Relaxed structures: Sc6Ru5Sn

In Sc6Ru5Sn, one Sc atom in 12 (9-fold site) was replaced by La, Lu or W. All runs used one cell of 24 atoms, in which the atoms and the lattice relaxed.

Sc6Ru5Sn (C2/m), relaxed in r2SCAN:
{"group": "C2/m", "cell": {"a": 8.033, "b": 13.64, "c": 4.565, "beta": 124.62}, "sites": [["Ru", "2c", 0, 0, 0.5], ["Ru", "4g", 0, 0.1681, 0], ["Ru", "4h", 0, 0.3391, 0.5], ["Sc", "4i", 0.2253, 0, 0.2254], ["Sc", "8j", 0.2377, 0.1745, 0.7377], ["Sn", "2b", 0, 0.5, 0]]}

Sc6Ru5Sn (C2/m), relaxed in PBEsol:
{"group": "C2/m", "cell": {"a": 7.961, "b": 13.521, "c": 4.522, "beta": 124.6}, "sites": [["Ru", "2c", 0, 0, 0.5], ["Ru", "4g", 0, 0.1682, 0], ["Ru", "4h", 0, 0.3391, 0.5], ["Sc", "4i", 0.2262, 0, 0.2261], ["Sc", "8j", 0.2382, 0.1742, 0.7382], ["Sn", "2b", 0, 0.5, 0]]}

Sc6Ru5Sn (C2/m), relaxed in HSE06:
{"group": "C2/m", "cell": {"a": 8.025, "b": 13.615, "c": 4.559, "beta": 124.59}, "sites": [["Ru", "2c", 0, 0, 0.5], ["Ru", "4g", 0, 0.1681, 0], ["Ru", "4h", 0, 0.3394, 0.5], ["Sc", "4i", 0.2238, 0, 0.224], ["Sc", "8j", 0.2368, 0.1748, 0.7369], ["Sn", "2b", 0, 0.5, 0]]}

Sc6Ru5Sn (C2/m), relaxed in HISS:
{"group": "C2/m", "cell": {"a": 8.016, "b": 13.61, "c": 4.558, "beta": 124.63}, "sites": [["Ru", "2c", 0, 0, 0.5], ["Ru", "4g", 0, 0.1681, 0], ["Ru", "4h", 0, 0.3395, 0.5], ["Sc", "4i", 0.2229, 0, 0.2231], ["Sc", "8j", 0.2363, 0.175, 0.7364], ["Sn", "2b", 0, 0.5, 0]]}

La substituting for Sc (9-fold site) in Sc6Ru5Sn (C2/m), 1 in 12, relaxed in r2SCAN:
24
Lattice="-2.3212 -3.3384 6.8386 2.3212 3.3384 6.8386 -4.6408 6.6757 0" pbc="T T T"
Ru -4.635 6.65 2.323
Sc -2.372 1.606 2.394
Sc -2.309 5.089 2.393
Sc -0.01 1.749 4.436
Sc -4.589 4.938 4.434
Ru -2.324 3.324 4.537
Ru -2.325 0.021 4.578
Ru -2.317 6.689 4.64
La -2.318 -1.798 6.839
Sc -2.322 1.791 6.839
Ru -4.59 3.25 6.839
Ru -0.051 3.253 6.839
Sc -2.325 4.801 6.839
Sn -4.497 6.759 6.839
Sn -0.146 6.752 6.839
Sc -2.319 8.521 6.839
Ru -2.317 6.689 9.037
Ru -2.325 0.021 9.099
Ru -2.324 3.324 9.14
Sc -0.01 1.749 9.241
Sc -4.589 4.938 9.243
Sc -2.372 1.606 11.284
Sc -2.309 5.089 11.284
Ru -4.635 6.65 11.354

La substituting for Sc (9-fold site) in Sc6Ru5Sn (C2/m), 1 in 12, relaxed in PBEsol:
24
Lattice="-2.2992 -3.3064 6.775 2.2992 3.3064 6.775 -4.5968 6.6116 0" pbc="T T T"
Ru -4.592 6.594 2.297
Sc -2.348 1.596 2.366
Sc -2.287 5.037 2.369
Sc -0.01 1.729 4.398
Sc -4.547 4.894 4.399
Ru -2.301 0.014 4.543
Ru -2.301 3.29 4.495
Ru -2.296 6.626 4.596
La -2.297 -1.776 6.775
Sc -2.299 1.762 6.775
Ru -4.549 3.223 6.775
Ru -0.048 3.226 6.775
Sc -2.302 4.755 6.775
Sn -4.453 6.69 6.775
Sn -0.147 6.686 6.775
Sc -2.299 8.439 6.775
Ru -2.301 0.014 9.007
Ru -2.296 6.626 8.954
Ru -2.301 3.29 9.055
Sc -0.01 1.729 9.152
Sc -4.547 4.894 9.151
Sc -2.348 1.596 11.184
Sc -2.287 5.037 11.181
Ru -4.592 6.594 11.253

La substituting for Sc (9-fold site) in Sc6Ru5Sn (C2/m), 1 in 12, relaxed in HSE06:
24
Lattice="-2.3133 -3.3373 6.8336 2.3133 3.3373 6.8336 -4.6256 6.6737 0" pbc="T T T"
Ru -4.62 6.641 2.326
Sc -2.362 1.595 2.397
Sc -2.304 5.093 2.394
Sc -0.008 1.753 4.432
Sc -4.576 4.928 4.427
Ru -2.316 3.323 4.535
Ru -2.318 0.023 4.575
Ru -2.309 6.684 4.64
La -2.309 -1.789 6.834
Sc -2.315 1.808 6.834
Ru -4.58 3.252 6.834
Ru -0.046 3.256 6.834
Sc -2.32 4.795 6.834
Sn -0.141 6.746 6.834
Sn -4.488 6.762 6.834
Sc -2.309 8.523 6.834
Ru -2.309 6.684 9.027
Ru -2.318 0.023 9.092
Ru -2.316 3.323 9.132
Sc -0.008 1.753 9.235
Sc -4.576 4.928 9.24
Sc -2.362 1.595 11.27
Sc -2.304 5.093 11.274
Ru -4.62 6.641 11.342

La substituting for Sc (9-fold site) in Sc6Ru5Sn (C2/m), 1 in 12, relaxed in HISS:
24
Lattice="-2.3097 -3.3359 6.837 2.3097 3.3359 6.837 -4.6193 6.6718 0" pbc="T T T"
Ru -4.614 6.633 2.331
Sc -2.357 1.589 2.401
Sc -2.301 5.094 2.399
Sc -0.007 1.755 4.433
Sc -4.571 4.921 4.427
Ru -2.313 3.323 4.538
Ru -2.315 0.028 4.575
Ru -2.306 6.681 4.644
La -2.305 -1.792 6.837
Sc -2.312 1.821 6.837
Ru -4.574 3.249 6.837
Ru -0.046 3.253 6.837
Sc -2.317 4.794 6.837
Sn -0.135 6.747 6.837
Sn -4.487 6.766 6.837
Sc -2.306 8.522 6.837
Ru -2.306 6.681 9.03
Ru -2.315 0.028 9.099
Ru -2.313 3.323 9.136
Sc -0.007 1.755 9.242
Sc -4.571 4.921 9.247
Sc -2.357 1.589 11.273
Sc -2.301 5.094 11.275
Ru -4.614 6.633 11.343

Lu substituting for Sc (9-fold site) in Sc6Ru5Sn (C2/m), 1 in 12, relaxed in r2SCAN:
24
Lattice="-2.2935 -3.3181 6.8302 2.2935 3.3181 6.8302 -4.5893 6.6377 0" pbc="T T T"
Ru -4.587 6.621 2.321
Sc -2.305 1.58 2.383
Sc -2.295 5.061 2.392
Sc 0 1.743 4.439
Sc -4.578 4.892 4.447
Ru -2.296 3.311 4.533
Ru -2.295 0.019 4.602
Ru -2.294 6.638 4.637
Lu -2.294 -1.785 6.83
Sc -2.294 1.803 6.83
Ru -4.566 3.285 6.83
Ru -0.024 3.287 6.83
Sc -2.295 4.793 6.83
Sn -4.534 6.668 6.83
Sn -0.056 6.67 6.83
Sc -2.296 8.475 6.83
Ru -2.294 6.638 9.024
Ru -2.295 0.019 9.059
Ru -2.296 3.311 9.127
Sc 0 1.743 9.221
Sc -4.578 4.892 9.213
Sc -2.305 1.58 11.278
Sc -2.295 5.061 11.269
Ru -4.587 6.621 11.339

Lu substituting for Sc (9-fold site) in Sc6Ru5Sn (C2/m), 1 in 12, relaxed in PBEsol:
24
Lattice="-2.2722 -3.289 6.7704 2.2722 3.289 6.7704 -4.5457 6.579 0" pbc="T T T"
Ru -4.544 6.562 2.302
Sc -2.283 1.57 2.357
Sc -2.272 5.013 2.369
Sc -0.001 1.724 4.403
Sc -4.535 4.851 4.412
Ru -2.275 3.281 4.493
Ru -2.273 0.02 4.56
Ru -2.273 6.58 4.597
Lu -2.272 -1.762 6.77
Sc -2.272 1.778 6.77
Ru -4.522 3.254 6.77
Ru -0.024 3.257 6.77
Sc -2.273 4.753 6.77
Sn -4.487 6.61 6.77
Sn -0.06 6.613 6.77
Sc -2.274 8.399 6.77
Ru -2.273 6.58 8.944
Ru -2.273 0.02 8.981
Ru -2.275 3.281 9.048
Sc -0.001 1.724 9.138
Sc -4.535 4.851 9.129
Sc -2.283 1.57 11.184
Sc -2.272 5.013 11.172
Ru -4.544 6.562 11.239

Lu substituting for Sc (9-fold site) in Sc6Ru5Sn (C2/m), 1 in 12, relaxed in HSE06:
24
Lattice="-2.2903 -3.3171 6.8207 2.2903 3.3171 6.8207 -4.5842 6.6366 0" pbc="T T T"
Ru -4.582 6.618 2.32
Sc -2.304 1.574 2.385
Sc -2.293 5.066 2.392
Sc 0 1.748 4.43
Sc -4.572 4.884 4.435
Ru -2.294 3.31 4.527
Ru -2.292 0.021 4.597
Ru -2.292 6.636 4.634
Lu -2.292 -1.79 6.821
Sc -2.29 1.815 6.821
Ru -4.559 3.283 6.821
Ru -0.025 3.285 6.821
Sc -2.293 4.782 6.821
Sn -4.527 6.669 6.821
Sn -0.059 6.67 6.821
Sc -2.293 8.481 6.821
Ru -2.292 0.021 9.044
Ru -2.292 6.636 9.007
Ru -2.294 3.31 9.114
Sc 0 1.748 9.212
Sc -4.572 4.884 9.206
Sc -2.293 5.066 11.249
Sc -2.304 1.574 11.257
Ru -4.582 6.618 11.321

Lu substituting for Sc (9-fold site) in Sc6Ru5Sn (C2/m), 1 in 12, relaxed in HISS:
24
Lattice="-2.289 -3.312 6.819 2.289 3.312 6.819 -4.5811 6.6261 0" pbc="T T T"
Ru -4.58 6.608 2.318
Sc -2.302 1.567 2.389
Sc -2.292 5.061 2.394
Sc 0.001 1.748 4.426
Sc -4.57 4.873 4.43
Ru -2.292 3.306 4.527
Ru -2.291 0.019 4.6
Ru -2.291 6.626 4.634
Lu -2.29 -1.796 6.819
Sc -2.289 1.822 6.819
Ru -4.558 3.28 6.819
Ru -0.023 3.282 6.819
Sc -2.292 4.773 6.819
Sn -4.53 6.658 6.819
Sn -0.053 6.658 6.819
Sc -2.291 8.469 6.819
Ru -2.291 0.019 9.038
Ru -2.291 6.626 9.004
Ru -2.292 3.306 9.112
Sc 0.001 1.748 9.212
Sc -4.57 4.873 9.208
Sc -2.302 1.567 11.249
Sc -2.292 5.061 11.244
Ru -4.58 6.608 11.32

W substituting for Sc (9-fold site) in Sc6Ru5Sn (C2/m), 1 in 12, relaxed in r2SCAN:
24
Lattice="-2.267 -3.3096 6.807 2.267 3.3096 6.807 -4.533 6.6184 0" pbc="T T T"
Ru -0.006 0.053 2.222
Sc -2.273 1.593 2.374
Sc -2.264 5.029 2.356
Sc -4.526 4.891 4.431
Sc -0.003 1.727 4.451
Ru -2.259 3.303 4.537
Ru -2.275 6.613 4.597
Ru -2.257 -0.067 4.696
W -2.271 -1.845 6.807
Sn -4.494 -0.034 6.807
Sn -0.042 -0.034 6.807
Sc -2.267 1.809 6.807
Ru -4.63 3.402 6.807
Ru 0.095 3.405 6.807
Sc -2.265 4.819 6.807
Sc -2.267 8.377 6.807
Ru -2.257 -0.067 8.918
Ru -2.275 6.613 9.017
Ru -2.259 3.303 9.077
Sc -0.003 1.727 9.163
Sc -4.526 4.891 9.183
Sc -2.273 1.593 11.24
Sc -2.264 5.029 11.258
Ru -0.006 0.053 11.392

W substituting for Sc (9-fold site) in Sc6Ru5Sn (C2/m), 1 in 12, relaxed in PBEsol:
24
Lattice="-2.2489 -3.2791 6.7504 2.2489 3.2791 6.7504 -4.4964 6.5572 0" pbc="T T T"
Ru -0.006 0.048 2.211
Sc -2.247 4.981 2.336
Sc -2.254 1.581 2.351
Sc -0.001 1.709 4.414
Sc -4.489 4.847 4.399
Ru -2.24 3.27 4.499
Ru -2.256 6.552 4.558
Ru -2.239 -0.066 4.654
W -2.253 -1.816 6.75
Sn -4.465 -0.028 6.75
Sn -0.035 -0.029 6.75
Sc -2.248 1.786 6.75
Ru -4.587 3.365 6.75
Ru 0.087 3.369 6.75
Sc -2.246 4.779 6.75
Sc -2.249 8.298 6.75
Ru -2.239 -0.066 8.846
Ru -2.256 6.552 8.942
Ru -2.24 3.27 9.002
Sc -0.001 1.709 9.086
Sc -4.489 4.847 9.102
Sc -2.254 1.581 11.15
Sc -2.247 4.981 11.165
Ru -0.006 0.048 11.29

W substituting for Sc (9-fold site) in Sc6Ru5Sn (C2/m), 1 in 12, relaxed in HSE06:
24
Lattice="-2.2607 -3.3113 6.7872 2.2607 3.3113 6.7872 -4.5211 6.6224 0" pbc="T T T"
Ru -0.004 0.058 2.209
Sc -2.256 5.039 2.349
Sc -2.27 1.588 2.373
Sc -0.005 1.736 4.436
Sc -4.51 4.893 4.412
Ru -2.256 3.308 4.523
Ru -2.269 6.617 4.59
Ru -2.252 -0.063 4.682
W -2.261 -1.867 6.787
Sn -4.476 -0.039 6.787
Sn -0.046 -0.036 6.787
Sc -2.26 1.821 6.787
Ru -4.621 3.4 6.787
Ru 0.098 3.402 6.787
Sc -2.26 4.808 6.787
Sc -2.261 8.385 6.787
Ru -2.252 -0.063 8.893
Ru -2.269 6.617 8.985
Sc -0.005 1.736 9.138
Ru -2.256 3.308 9.052
Sc -4.51 4.893 9.163
Sc -2.27 1.588 11.201
Sc -2.256 5.039 11.226
Ru -0.004 0.058 11.365

W substituting for Sc (9-fold site) in Sc6Ru5Sn (C2/m), 1 in 12, relaxed in HISS:
24
Lattice="-2.2588 -3.3144 6.7676 2.2588 3.3144 6.7676 -4.5185 6.6294 0" pbc="T T T"
Ru -0.002 0.059 2.201
Sc -2.252 5.051 2.343
Sc -2.271 1.583 2.37
Sc -0.008 1.744 4.422
Sc -4.506 4.895 4.393
Ru -2.256 3.314 4.505
Ru -2.268 6.624 4.583
Ru -2.25 -0.057 4.669
W -2.258 -1.888 6.768
Sn -4.466 -0.04 6.768
Sn -0.052 -0.036 6.768
Sc -2.258 1.835 6.768
Ru -4.618 3.399 6.768
Ru 0.098 3.399 6.768
Sc -2.261 4.802 6.768
Sc -2.261 8.397 6.768
Ru -2.25 -0.057 8.866
Ru -2.256 3.314 9.03
Ru -2.268 6.624 8.953
Sc -0.008 1.744 9.114
Sc -4.506 4.895 9.142
Sc -2.271 1.583 11.165
Sc -2.252 5.051 11.192
Ru -0.002 0.059 11.334
